Crystal record: TiNb2Sb (Ama2)

The starting structure is a calculated one from the Open Quantum Materials Database.

The geometry is from r2SCAN (our DFT code, 500 eV cutoff) under symmetry constraints. Single-point runs followed with the hybrid HSE06 (our DFT code). Values from PBEsol (our DFT code) and the machine-learned potential PET-OMat-S follow a separate relaxation.

Computing times, on virtual CPUs of a shared AMD EPYC server
Method | k-points | One run
r2SCAN (our DFT code) | 8×8×8 | 2.4 min on 1 CPU
PBEsol (our DFT code) | 8×8×8 | 82 s on 1 CPU
mBEEF (VASP) | 8×8×8 | not given
revTPSS (VASP) | 8×8×8 | not given
HSE06 (our DFT code) | 7×7×7 | 1.9 min on 8 CPUs
N12-SX (VASP) | 6×6×6 | not given
PET-OMat-S | n/a | under 1 s on 1 CPU
One run is the wall time to compute the 8-atom cell from scratch, at fixed geometry with those k-points, plus any analysis of its bands, orbitals and charges, which differs between methods. N12-SX (VASP) takes its exact exchange from every second k-point along each axis.

HSE06 tends to make a metal's bands too wide and its moments too large, so a GGA is often nearer to measurement. The density of states is a broadened average over interpolated bands, and can be 20% or more from the value at the Fermi level itself.

{"space_group": "Ama2 (No. 40)", "abc_angstrom": [5.259, 7.411, 7.445], "angles": [90, 90, 90], "sites": [["Ti", "4b", 0.75, 0.1284, 0.001], ["Nb", "4a", 0, 0, 0.6157], ["Nb", "4b", 0.25, 0.1231, 0.2479], ["Sb", "4b", 0.25, 0.243, 0.8716]]}

At 0 K, r2SCAN finds no imaginary vibration in a supercell of 64 atoms.

Property | Method and value
Formation energy (eV/atom) | r2SCAN gives −0.382, PBEsol gives −0.368, PET-OMat-S gives −0.322
Volume per atom (Å³) | r2SCAN gives 18.14, PBEsol gives 17.67, PET-OMat-S gives 18.46
Bulk modulus (GPa) | PBEsol gives 167, PET-OMat-S gives 140
Density of states at E_F (states/eV per atom) | r2SCAN gives 1.09, HSE06 gives 0.87, PBEsol gives 1.17
Shear modulus (GPa) | PBEsol gives 50, PET-OMat-S gives 54
Debye temperature from elasticity (K) | PBEsol gives 315, PET-OMat-S gives 328
Highest phonon at Γ (cm⁻¹) | PBEsol gives 247, PET-OMat-S gives 259

It has no band gap in r2SCAN, and the states at the Fermi level are mainly Nb d and Ti d. It has none in HSE06 or N12-SX either.